Relaxed structures: TaSn3S8

Sheets with different numbers of (100) layers were taken from layered TaSn3S8, stacked as in the bulk. Indices refer to the conventional cell of the ordered crystal (C2/m). On the hexagonal axes of the simpler crystal in which Sn and Ta aren't told apart, (100) is of the type {0001}. Each sheet stands free in vacuum, and its atoms and in-plane lattice relaxed.

TaSn3S8 (C2/m), relaxed in rVV10 (our DFT code):
{"group": "C2/m", "cell": {"a": 13.3, "b": 3.653, "c": 13.154, "beta": 119.41}, "sites": [["S", "4i", 0.1224, 0, 0.4068], ["S", "4i", 0.1229, 0.5, 0.6372], ["S", "4i", 0.1295, 0.5, 0.1477], ["S", "4i", 0.1305, 0, 0.9001], ["Sn", "2a", 0, 0, 0], ["Sn", "4i", 0.0018, 0.5, 0.7526], ["Ta", "2c", 0, 0, 0.5]]}

TaSn3S8 (C2/m), relaxed in optPBE-vdW (VASP):
{"group": "C2/m", "cell": {"a": 13.619, "b": 3.636, "c": 13.081, "beta": 118.37}, "sites": [["S", "4i", 0.1179, 0, 0.4037], ["S", "4i", 0.119, 0.5, 0.6354], ["S", "4i", 0.1247, 0.5, 0.1452], ["S", "4i", 0.1264, 0, 0.8981], ["Sn", "2a", 0, 0, 0], ["Sn", "4i", 0.0024, 0.5, 0.7529], ["Ta", "2c", 0, 0, 0.5]]}

A sheet of TaSn3S8 (C2/m), 1 layer, relaxed in r2SCAN+D3(BJ) (our DFT code):
12
Lattice="3.5783 0 0 0 12.8324 0 0 0 16.0257" pbc="T T F"
S 0 2.1 6.494
S 1.789 5.416 6.587
S 0 8.445 6.64
S 1.789 11.749 6.555
Sn 1.789 3.184 7.949
Sn 0 0 8.013
Ta 0 6.416 8.013
Sn 1.789 9.648 8.077
S 0 4.387 9.386
S 1.789 7.416 9.439
S 1.789 1.083 9.47
S 0 10.733 9.532

A sheet of TaSn3S8 (C2/m), 1 layer, relaxed in rVV10 (our DFT code):
12
Lattice="3.6453 0 0 0 13.0801 0 0 0 16.0257" pbc="T T F"
S 0 2.136 6.455
S 1.823 11.976 6.529
S 1.823 5.55 6.571
S 0 8.583 6.624
Sn 1.823 3.244 7.938
Sn 0 0 8.013
Ta 0 6.54 8.013
Sn 1.823 9.836 8.088
S 0 4.497 9.402
S 1.823 1.104 9.497
S 1.823 7.53 9.454
S 0 10.944 9.571

A sheet of TaSn3S8 (C2/m), 1 layer, relaxed in optPBE-vdW (VASP):
12
Lattice="3.6275 0 0 0 13.0223 0 0 0 16.0257" pbc="T T F"
S 0 2.128 6.459
S 1.814 11.922 6.532
S 1.814 5.52 6.572
S 0 8.549 6.624
Sn 1.814 3.232 7.939
Sn 0 0 8.013
Ta 0 6.511 8.013
Sn 1.814 9.791 8.087
S 0 4.473 9.402
S 1.814 1.1 9.494
S 1.814 7.502 9.454
S 0 10.895 9.567

A sheet of TaSn3S8 (C2/m), 2 layers, relaxed in r2SCAN+D3(BJ) (our DFT code):
24
Lattice="3.5782 0 0 0 12.8345 0 0 0 21.8239" pbc="T T F"
S 0 2.109 6.424
S 1.789 11.746 6.458
S 1.789 5.435 6.59
S 0 8.406 6.591
Sn 1.789 3.183 7.885
Sn 0 12.829 7.922
Sn 1.789 9.645 7.976
Ta 0 6.405 8.051
S 1.789 1.067 9.386
S 0 4.364 9.36
S 1.789 7.445 9.427
S 0 10.73 9.43
S 0 2.206 12.397
S 0 8.584 12.437
S 1.789 11.756 12.394
S 1.789 5.287 12.464
Sn 0 0.006 13.848
Ta 1.789 3.245 13.773
Sn 0 6.468 13.939
Sn 1.789 9.657 13.902
S 1.789 1.245 15.233
S 0 4.216 15.234
S 1.789 7.542 15.4
S 0 10.739 15.366

A sheet of TaSn3S8 (C2/m), 2 layers, relaxed in rVV10 (our DFT code):
24
Lattice="3.6499 0 0 0 13.0944 0 0 0 21.8239" pbc="T T F"
S 0 2.142 6.371
S 1.825 11.976 6.425
S 0 8.522 6.63
S 1.825 5.623 6.669
Sn 1.825 3.25 7.845
Sn 0 13.084 7.92
Sn 1.825 9.844 7.973
Ta 0 6.525 8.207
S 1.825 1.084 9.402
S 0 4.459 9.423
S 1.825 7.604 9.537
S 0 10.95 9.467
S 0 2.243 12.286
S 1.825 5.388 12.401
S 0 8.762 12.422
S 1.825 11.991 12.357
Ta 1.825 3.322 13.617
Sn 0 0.002 13.851
Sn 1.825 9.856 13.904
Sn 0 6.596 13.979
S 1.825 1.324 15.194
S 0 4.223 15.155
S 0 10.965 15.399
S 1.825 7.704 15.453

A sheet of TaSn3S8 (C2/m), 2 layers, relaxed in optPBE-vdW (VASP):
24
Lattice="3.6321 0 0 0 13.0338 0 0 0 21.8239" pbc="T T F"
S 0 2.124 6.283
S 1.816 11.906 6.332
S 0 8.476 6.528
S 1.816 5.571 6.565
Sn 1.816 3.223 7.762
Sn 0 13.012 7.821
Sn 1.816 9.783 7.883
Ta 0 6.485 8.089
S 1.816 1.066 9.304
S 0 4.421 9.323
S 1.816 7.559 9.431
S 0 10.89 9.368
S 0 2.242 12.393
S 1.816 5.38 12.501
S 0 8.735 12.52
S 1.816 11.945 12.456
Ta 1.816 3.316 13.735
Sn 0 0.017 13.941
Sn 1.816 9.823 14.003
Sn 0 6.578 14.062
S 1.816 1.324 15.296
S 0 4.229 15.259
S 1.816 7.676 15.541
S 0 10.929 15.492
